Relaxed structures from a DFT study of Cu on Si's site in Si (Fd-3m)

They can include metastable forms, forms that only their symmetry keeps from distorting, and reference structures, such as a clean host or a free molecule. Many lattices were held, and may come from another functional.

A supercell with the defect (1 Cu and 63 Si atoms, charge -1), relaxed in r2SCAN:
64
Lattice="0 0 10.8796 0 -10.8796 0 10.8796 0 0" pbc="T T T"
Cu 0.681 -10.199 0.682
Si 6.12 -10.198 0.681
Si 3.372 -7.532 0.657
Si 8.868 -7.532 0.706
Si 0.68 -4.759 0.681
Si 6.12 -4.759 0.681
Si 3.372 -1.985 0.706
Si 8.868 -1.985 0.657
Si 10.197 -8.971 2.043
Si 4.762 -8.836 2.045
Si 2.024 -6.156 2.026
Si 7.497 -6.123 2.033
Si 4.742 -3.394 2.033
Si 10.215 -3.361 2.026
Si 7.477 -0.682 2.045
Si 2.042 -0.547 2.044
Si 3.434 -10.202 3.436
Si 8.805 -10.195 3.436
Si 0.656 -7.533 3.373
Si 6.125 -7.47 3.398
Si 3.381 -4.771 3.383
Si 8.858 -4.747 3.383
Si 0.704 -1.985 3.373
Si 6.114 -2.048 3.398
Si 10.208 -6.123 4.744
Si 2.031 -3.394 4.744
Si 2.044 -8.836 4.763
Si 7.463 -8.832 4.778
Si 4.753 -6.113 4.755
Si 7.486 -3.405 4.755
Si 4.776 -0.685 4.778
Si 10.196 -0.682 4.763
Si 0.68 -10.198 6.121
Si 6.12 -10.198 6.121
Si 3.396 -7.47 6.126
Si 8.843 -7.469 6.116
Si 0.68 -4.759 6.121
Si 6.12 -4.759 6.121
Si 3.396 -2.048 6.116
Si 8.843 -2.048 6.126
Si 4.776 -8.832 7.465
Si 10.196 -8.835 7.479
Si 2.031 -6.123 7.498
Si 7.486 -6.112 7.488
Si 4.753 -3.404 7.488
Si 10.208 -3.394 7.499
Si 2.044 -0.681 7.479
Si 7.463 -0.685 7.465
Si 3.434 -10.195 8.807
Si 8.806 -10.201 8.807
Si 6.114 -7.469 8.845
Si 6.125 -2.048 8.845
Si 0.704 -7.532 8.869
Si 8.859 -4.77 8.86
Si 3.381 -4.747 8.86
Si 0.656 -1.984 8.87
Si 2.042 -8.97 10.199
Si 7.477 -8.835 10.197
Si 10.215 -6.156 10.216
Si 4.742 -6.123 10.21
Si 2.024 -3.361 10.216
Si 7.497 -3.394 10.21
Si 4.762 -0.682 10.197
Si 10.198 -0.546 10.2

A supercell with the defect (1 Cu and 215 Si atoms, charge -1), relaxed in r2SCAN:
216
Lattice="0 0 16.3194 0 -16.3194 0 16.3194 0 0" pbc="T T T"
Si 14.324 -1.951 0.65
Cu 0.652 -15.655 0.708
Si 6.124 -15.642 0.68
Si 11.558 -15.637 0.679
Si 3.355 -13.012 0.669
Si 14.294 -12.978 0.72
Si 8.841 -12.916 0.68
Si 0.679 -10.231 0.681
Si 6.102 -10.217 0.68
Si 11.565 -10.202 0.686
Si 3.391 -7.48 0.68
Si 8.839 -7.48 0.682
Si 14.289 -7.48 0.68
Si 6.115 -4.756 0.684
Si 0.683 -4.729 0.677
Si 11.576 -4.745 0.676
Si 3.387 -1.981 0.708
Si 8.841 -2.044 0.679
Si 15.629 -14.404 2.05
Si 10.199 -14.277 2.041
Si 2.019 -11.619 2.035
Si 7.483 -11.553 2.041
Si 12.924 -11.576 2.033
Si 4.745 -8.851 2.039
Si 15.643 -8.852 2.036
Si 10.206 -8.833 2.038
Si 2.034 -6.106 2.034
Si 7.473 -6.122 2.037
Si 12.936 -6.105 2.036
Si 4.753 -3.381 2.031
Si 10.201 -3.402 2.04
Si 15.658 -3.334 2.021
Si 7.483 -0.682 2.041
Si 12.923 -0.668 2.046
Si 2.085 -0.518 2.028
Si 4.771 -14.284 2.054
Si 8.841 -15.639 3.4
Si 14.233 -15.619 3.447
Si 0.64 -12.978 3.385
Si 6.128 -12.915 3.4
Si 11.556 -12.916 3.404
Si 3.382 -10.23 3.383
Si 8.842 -10.189 3.399
Si 14.282 -10.215 3.397
Si 0.68 -7.48 3.39
Si 6.109 -7.484 3.395
Si 11.572 -7.471 3.395
Si 8.84 -4.766 3.397
Si 3.396 -4.743 3.392
Si 14.301 -4.724 3.379
Si 0.711 -1.951 3.355
Si 6.123 -2.041 3.402
Si 11.561 -2.038 3.394
Si 3.455 -15.641 3.458
Si 2.036 -8.851 4.747
Si 15.643 -6.105 4.744
Si 2.034 -3.362 4.735
Si 2.043 -14.277 4.763
Si 7.484 -14.277 4.762
Si 12.885 -14.274 4.795
Si 4.756 -11.561 4.758
Si 10.198 -11.553 4.759
Si 15.647 -11.576 4.755
Si 7.475 -8.835 4.758
Si 12.927 -8.84 4.752
Si 4.751 -6.114 4.752
Si 10.204 -6.121 4.757
Si 7.482 -3.404 4.757
Si 12.925 -3.394 4.754
Si 4.796 -0.683 4.797
Si 10.201 -0.68 4.76
Si 15.634 -0.668 4.757
Si 0.681 -15.637 6.121
Si 6.141 -15.636 6.14
Si 11.54 -15.638 6.139
Si 3.396 -12.917 6.124
Si 8.841 -12.915 6.12
Si 14.275 -12.916 6.123
Si 0.674 -10.202 6.115
Si 6.116 -10.199 6.117
Si 11.563 -10.195 6.116
Si 3.395 -7.485 6.107
Si 8.84 -7.479 6.118
Si 14.285 -7.472 6.108
Si 6.118 -4.763 6.115
Si 11.565 -4.758 6.115
Si 0.684 -4.745 6.103
Si 3.404 -2.04 6.123
Si 8.841 -2.042 6.117
Si 14.286 -2.038 6.118
Si 4.76 -14.277 7.482
Si 10.189 -14.277 7.49
Si 15.639 -14.277 7.48
Si 2.038 -11.552 7.481
Si 7.476 -11.558 7.479
Si 12.92 -11.553 7.482
Si 4.756 -8.837 7.477
Si 10.2 -8.839 7.48
Si 15.642 -8.833 7.473
Si 2.038 -6.12 7.468
Si 7.479 -6.119 7.479
Si 12.922 -6.121 7.475
Si 4.758 -3.406 7.481
Si 10.202 -3.401 7.477
Si 15.64 -3.403 7.478
Si 2.039 -0.68 7.48
Si 7.49 -0.682 7.488
Si 12.919 -0.68 7.479
Si 3.4 -15.64 8.839
Si 8.838 -15.638 8.841
Si 14.28 -15.639 8.838
Si 0.68 -12.916 8.838
Si 6.117 -12.918 8.843
Si 11.559 -12.915 8.839
Si 3.397 -10.194 8.843
Si 8.839 -10.201 8.84
Si 14.281 -10.189 8.837
Si 0.678 -7.48 8.841
Si 6.118 -7.481 8.84
Si 11.561 -7.479 8.839
Si 3.399 -4.77 8.837
Si 8.841 -4.76 8.839
Si 14.282 -4.766 8.839
Si 0.681 -2.044 8.838
Si 6.121 -2.044 8.836
Si 11.562 -2.042 8.838
Si 2.038 -14.28 10.197
Si 7.484 -14.278 10.195
Si 12.917 -14.277 10.195
Si 4.755 -11.556 10.202
Si 10.2 -11.558 10.204
Si 15.638 -11.553 10.196
Si 2.037 -8.842 10.212
Si 7.478 -8.841 10.201
Si 12.921 -8.835 10.204
Si 4.757 -6.126 10.205
Si 10.2 -6.119 10.201
Si 15.642 -6.122 10.206
Si 2.04 -3.409 10.195
Si 7.478 -3.403 10.202
Si 12.922 -3.404 10.197
Si 4.762 -0.683 10.195
Si 10.191 -0.682 10.189
Si 15.639 -0.682 10.196
Si 6.135 -15.646 11.544
Si 11.539 -15.636 11.538
Si 3.402 -2.048 11.548
Si 0.68 -15.642 11.556
Si 3.399 -12.925 11.561
Si 8.837 -12.918 11.562
Si 14.279 -12.914 11.551
Si 0.68 -10.217 11.577
Si 6.115 -10.199 11.564
Si 11.562 -10.199 11.563
Si 3.394 -7.479 11.573
Si 8.84 -7.481 11.561
Si 14.285 -7.484 11.57
Si 0.676 -4.756 11.565
Si 6.117 -4.763 11.562
Si 11.564 -4.763 11.562
Si 8.843 -2.044 11.558
Si 14.277 -2.041 11.556
Si 4.788 -14.281 12.892
Si 10.197 -14.277 12.92
Si 15.625 -14.284 12.908
Si 2.029 -11.601 12.948
Si 7.478 -11.556 12.924
Si 12.921 -11.561 12.923
Si 4.749 -8.85 12.931
Si 15.641 -8.851 12.935
Si 10.202 -8.837 12.923
Si 2.037 -6.109 12.933
Si 7.474 -6.126 12.922
Si 12.928 -6.114 12.928
Si 4.758 -3.4 12.921
Si 10.199 -3.406 12.921
Si 15.649 -3.381 12.926
Si 2.047 -0.689 12.903
Si 7.485 -0.683 12.917
Si 12.883 -0.683 12.883
Si 3.448 -15.66 14.231
Si 14.221 -15.641 14.225
Si 8.84 -15.64 14.279
Si 0.691 -13.012 14.324
Si 6.118 -12.925 14.28
Si 11.556 -12.917 14.283
Si 3.388 -10.223 14.291
Si 8.836 -10.194 14.283
Si 14.296 -10.23 14.298
Si 0.68 -7.48 14.288
Si 6.106 -7.479 14.285
Si 11.572 -7.485 14.284
Si 8.843 -4.77 14.28
Si 3.383 -4.731 14.296
Si 14.287 -4.743 14.284
Si 0.652 -1.981 14.292
Si 6.131 -2.048 14.278
Si 11.557 -2.04 14.276
Si 2.045 -14.473 15.634
Si 7.482 -14.279 15.642
Si 12.916 -14.277 15.636
Si 10.199 -11.552 15.641
Si 2.032 -8.852 15.647
Si 12.932 -8.85 15.644
Si 7.467 -8.842 15.642
Si 4.746 -6.109 15.643
Si 10.211 -6.12 15.641
Si 15.645 -6.106 15.645
Si 7.484 -3.409 15.64
Si 12.945 -3.362 15.645
Si 4.776 -0.689 15.632
Si 10.199 -0.68 15.64
Si 15.651 -0.518 15.594
Si 4.732 -11.601 15.651
Si 15.644 -11.619 15.66
Si 2.029 -3.34 15.65

A supercell with the defect (1 Cu and 63 Si atoms, charge -1), relaxed in HSE06 with r2SCAN's correction to the forces for the k-mesh:
64
Lattice="0 0 10.8634 0 -10.8634 0 10.8634 0 0" pbc="T T T"
Cu 0.68 -10.185 0.678
Si 6.112 -10.185 0.678
Si 3.368 -7.526 0.652
Si 8.856 -7.526 0.704
Si 0.68 -4.754 0.678
Si 6.112 -4.754 0.678
Si 3.368 -1.981 0.704
Si 8.856 -1.981 0.652
Si 4.757 -8.82 2.042
Si 2.019 -6.151 2.021
Si 7.487 -6.113 2.029
Si 4.732 -3.39 2.029
Si 10.201 -3.352 2.021
Si 7.462 -0.683 2.042
Si 10.165 -8.963 2.056
Si 2.054 -0.541 2.056
Si 3.441 -10.181 3.438
Si 8.783 -10.19 3.438
Si 0.654 -7.526 3.365
Si 6.118 -7.458 3.39
Si 3.376 -4.769 3.373
Si 8.848 -4.739 3.373
Si 0.706 -1.981 3.365
Si 6.105 -2.05 3.39
Si 4.745 -6.103 4.747
Si 10.193 -6.113 4.734
Si 2.027 -3.39 4.734
Si 7.474 -3.4 4.747
Si 2.04 -8.82 4.759
Si 7.448 -8.817 4.773
Si 4.771 -0.686 4.773
Si 10.179 -0.683 4.759
Si 0.68 -10.185 6.11
Si 6.112 -10.185 6.11
Si 3.392 -7.458 6.116
Si 8.831 -7.458 6.103
Si 0.68 -4.754 6.11
Si 6.112 -4.754 6.11
Si 3.392 -2.05 6.103
Si 8.831 -2.05 6.116
Si 4.771 -8.817 7.45
Si 10.179 -8.82 7.464
Si 2.027 -6.113 7.489
Si 7.474 -6.103 7.476
Si 4.745 -3.4 7.476
Si 10.193 -3.39 7.489
Si 2.04 -0.683 7.464
Si 7.448 -0.686 7.45
Si 3.441 -10.19 8.781
Si 8.783 -10.181 8.781
Si 6.105 -7.458 8.829
Si 8.848 -4.769 8.846
Si 3.376 -4.739 8.846
Si 6.118 -2.05 8.829
Si 0.706 -7.526 8.854
Si 0.654 -1.981 8.854
Si 2.054 -8.963 10.167
Si 7.462 -8.82 10.181
Si 10.201 -6.151 10.203
Si 4.732 -6.113 10.195
Si 2.019 -3.352 10.203
Si 7.487 -3.39 10.195
Si 4.757 -0.683 10.181
Si 10.165 -0.541 10.167

A supercell with the defect (1 Cu and 63 Si atoms, charge -1), relaxed in PBEsol with r2SCAN's correction to the forces for the k-mesh:
64
Lattice="0 0 10.8716 0 -10.8716 0 10.8716 0 0" pbc="T T T"
Cu 0.68 -10.193 0.679
Si 6.116 -10.193 0.679
Si 3.367 -7.53 0.652
Si 8.865 -7.53 0.706
Si 0.68 -4.757 0.679
Si 6.116 -4.757 0.679
Si 3.367 -1.984 0.706
Si 8.865 -1.984 0.652
Si 10.199 -8.967 2.031
Si 4.755 -8.83 2.043
Si 2.022 -6.154 2.023
Si 7.492 -6.119 2.029
Si 4.737 -3.392 2.029
Si 10.207 -3.357 2.023
Si 7.474 -0.681 2.043
Si 2.03 -0.543 2.031
Si 3.43 -10.201 3.429
Si 8.802 -10.185 3.429
Si 0.653 -7.53 3.366
Si 6.121 -7.465 3.391
Si 3.378 -4.769 3.376
Si 8.854 -4.745 3.376
Si 0.707 -1.984 3.366
Si 6.111 -2.049 3.391
Si 4.748 -6.108 4.75
Si 10.201 -6.119 4.739
Si 2.028 -3.392 4.739
Si 7.481 -3.403 4.75
Si 2.041 -8.83 4.757
Si 7.456 -8.824 4.774
Si 4.772 -0.687 4.774
Si 10.188 -0.681 4.757
Si 0.68 -10.193 6.114
Si 6.116 -10.193 6.114
Si 3.393 -7.465 6.119
Si 8.839 -7.465 6.11
Si 0.68 -4.757 6.114
Si 6.116 -4.757 6.114
Si 3.393 -2.049 6.11
Si 8.839 -2.049 6.119
Si 4.772 -8.824 7.458
Si 10.188 -8.83 7.475
Si 2.028 -6.119 7.493
Si 7.481 -6.108 7.483
Si 4.748 -3.403 7.483
Si 10.201 -3.392 7.493
Si 2.041 -0.681 7.475
Si 7.456 -0.687 7.458
Si 3.43 -10.185 8.8
Si 8.802 -10.201 8.8
Si 6.111 -7.465 8.837
Si 6.121 -2.049 8.837
Si 0.707 -7.53 8.863
Si 8.854 -4.769 8.853
Si 3.378 -4.745 8.853
Si 0.653 -1.984 8.863
Si 2.03 -8.967 10.201
Si 7.474 -8.83 10.19
Si 10.207 -6.154 10.209
Si 4.737 -6.119 10.203
Si 2.022 -3.357 10.209
Si 7.492 -3.392 10.203
Si 4.755 -0.681 10.19
Si 10.199 -0.543 10.201
